Crystal record: Sb6TeSe5 (P3m1)

This crystal was modelled from Bi6TeSe5 (P3m1; itself made from BiSe by substitution) by replacing Bi by Sb.

The geometry is from PBE+D3(BJ) (VASP, 450 eV cutoff) under symmetry constraints. Single-point runs followed with the hybrid B3LYP (VASP).

Computing times, on virtual CPUs of a shared server
Method | k-points | One run
PBE+D3(BJ) (VASP) | 7×7×1 | 3.4 min on 1 CPU
TPSS (VASP) | 7×7×1 | 15 min on 4 CPUs
B3LYP (VASP) | 4×4×1 | 5.3 min on 4 CPUs
One run is the wall time to compute the 12-atom cell from scratch, at fixed geometry with those k-points, plus any analysis of its bands, orbitals and charges, which differs between methods.

The B3LYP k-mesh misses a band edge, which was reached by a step of 0.22 eV along the PBE+D3(BJ) bands. Spin-orbit coupling is left out of the properties listed below, though the crystal holds Te.

data_Sb6TeSe5
_symmetry_space_group_name_H-M 'P3m1'
_symmetry_Int_Tables_number 156
_cell_length_a 4.122
_cell_length_b 4.122
_cell_length_c 22.391
_cell_angle_alpha 90
_cell_angle_beta 90
_cell_angle_gamma 120
loop_
_atom_site_label
_atom_site_fract_x
_atom_site_fract_y
_atom_site_fract_z
Se1 0 0 0.6467
Se2 0.6667 0.3333 0.1987
Se3 0.3333 0.6667 0.7948
Se4 0.6667 0.3333 0.9437
Se5 0.3333 0.6667 0.0508
Te1 0 0 0.3592
Sb1 0.6667 0.3333 0.4719
Sb2 0.3333 0.6667 0.5447
Sb3 0.6667 0.3333 0.7155
Sb4 0.3333 0.6667 0.2791
Sb5 0 0 0.8768
Sb6 0 0 0.118

Band gap (eV): PBE+D3(BJ) gives 0.09, B3LYP gives 0.75
Formation energy (eV/atom): PBE+D3(BJ) gives −0.207
Volume per atom (Å³): PBE+D3(BJ) gives 27.45